Relaxed structures: SrSnP

The amount of Sb in SrSnP was varied, by putting it in place of one Sn atom in cells of 24 and 12 atoms. In each cell the atoms and the lattice relaxed.

SrSnP (P4/nmm), relaxed in r2SCAN (VASP):
{"group": "P4/nmm", "origin": 2, "cell": {"a": 4.38, "c": 8.983}, "sites": [["P", "2c", 0.25, 0.25, 0.3255], ["Sn", "2c", 0.25, 0.25, 0.052], ["Sr", "2c", 0.25, 0.25, 0.6669]]}

SrSnP (P4/nmm), relaxed in optB88-vdW (CP2K):
{"group": "P4/nmm", "origin": 2, "cell": {"a": 4.417, "c": 9.067}, "sites": [["P", "2c", 0.25, 0.25, 0.3279], ["Sn", "2c", 0.25, 0.25, 0.0511], ["Sr", "2c", 0.25, 0.25, 0.6638]]}

Sb substituting for Sn in SrSnP (P4/nmm), 12.5% Sb, relaxed in r2SCAN (VASP):
{"group": "I4mm", "cell": {"a": 8.775, "c": 17.918}, "sites": [["P", "2a", 0, 0, 0.3383], ["P", "2a", 0, 0, 0.8373], ["P", "4b", 0, 0.5, 0.3366], ["P", "8c", 0.25, 0.25, 0.1627], ["Sb", "2a", 0, 0, 0.4755], ["Sn", "2a", 0, 0, 0.9743], ["Sn", "4b", 0, 0.5, 0.4738], ["Sn", "8c", 0.2482, 0.2482, 0.0254], ["Sr", "2a", 0, 0, 0.1672], ["Sr", "2a", 0, 0, 0.6672], ["Sr", "4b", 0, 0.5, 0.1659], ["Sr", "8c", 0.2497, 0.2497, 0.8338]]}

Sb substituting for Sn in SrSnP (P4/nmm), 12.5% Sb, relaxed in PBEsol (VASP):
{"group": "I4mm", "cell": {"a": 8.662, "c": 17.742}, "sites": [["P", "2a", 0, 0, 0.3367], ["P", "2a", 0, 0, 0.8358], ["P", "4b", 0, 0.5, 0.3351], ["P", "8c", 0.25, 0.25, 0.1642], ["Sb", "2a", 0, 0, 0.4752], ["Sn", "2a", 0, 0, 0.9743], ["Sn", "4b", 0, 0.5, 0.4738], ["Sn", "8c", 0.2479, 0.2479, 0.0255], ["Sr", "2a", 0, 0, 0.1667], ["Sr", "2a", 0, 0, 0.6668], ["Sr", "4b", 0, 0.5, 0.1655], ["Sr", "8c", 0.2496, 0.2496, 0.8342]]}

Sb substituting for Sn in SrSnP (P4/nmm), 12.5% Sb, relaxed in optB88-vdW (CP2K):
{"group": "I4mm", "cell": {"a": 8.845, "c": 18.095}, "sites": [["P", "2a", 0, 0, 0.3367], ["P", "2a", 0, 0, 0.8362], ["P", "4b", 0, 0.5, 0.3355], ["P", "8c", 0.25, 0.25, 0.6639], ["Sb", "2a", 0, 0, 0.4759], ["Sn", "2a", 0, 0, 0.9747], ["Sn", "4b", 0, 0.5, 0.4743], ["Sn", "8c", 0.2491, 0.2491, 0.025], ["Sr", "2a", 0, 0, 0.1684], ["Sr", "2a", 0, 0, 0.6689], ["Sr", "4b", 0, 0.5, 0.1676], ["Sr", "8c", 0.2497, 0.2497, 0.8323]]}

Sb substituting for Sn in SrSnP (P4/nmm), 25% Sb, relaxed in r2SCAN (VASP):
12
Lattice="-4.3931 4.3931 0 -4.3931 -4.3931 0 4.3931 0 8.9424" pbc="T T T"
Sn -4.393 -2.197 0.447
Sn -4.393 2.197 0.447
P -4.393 -2.197 2.909
P -4.393 2.197 2.909
Sr -6.59 0 2.959
Sr -2.197 0 2.999
Sr 0 -2.197 5.971
P -2.197 0 6.021
P 2.197 0 6.042
Sr 0 2.197 5.971
Sn -2.197 0 8.481
Sb 2.197 0 8.497

Sb substituting for Sn in SrSnP (P4/nmm), 25% Sb, relaxed in PBEsol (VASP):
12
Lattice="-4.3372 4.3372 0 -4.3372 -4.3372 0 4.3372 0 8.8517" pbc="T T T"
Sn -4.337 -2.169 0.444
Sn -4.337 2.169 0.444
P -4.337 -2.169 2.908
Sr -6.506 0 2.92
P -4.337 2.169 2.908
Sr -2.169 0 2.96
Sr 0 -2.169 5.92
P -2.169 0 5.936
P 2.169 0 5.95
Sr 0 2.169 5.92
Sn -2.169 0 8.398
Sb 2.169 0 8.405

Sb substituting for Sn in SrSnP (P4/nmm), 25% Sb, relaxed in optB88-vdW (CP2K):
12
Lattice="-4.4271 4.4271 0 -4.4271 -4.4271 0 4.4271 0 9.0291" pbc="T T T"
Sn -4.427 -2.214 0.441
Sn -4.427 2.214 0.441
P -4.427 -2.214 2.958
Sr -6.641 0 3.016
P -4.427 2.214 2.958
Sr -2.214 0 3.056
Sr 0 -2.214 6.003
Sr 0 2.214 6.003
P -2.214 0 6.065
P 2.214 0 6.073
Sn -2.214 0 8.578
Sb 2.214 0 8.584
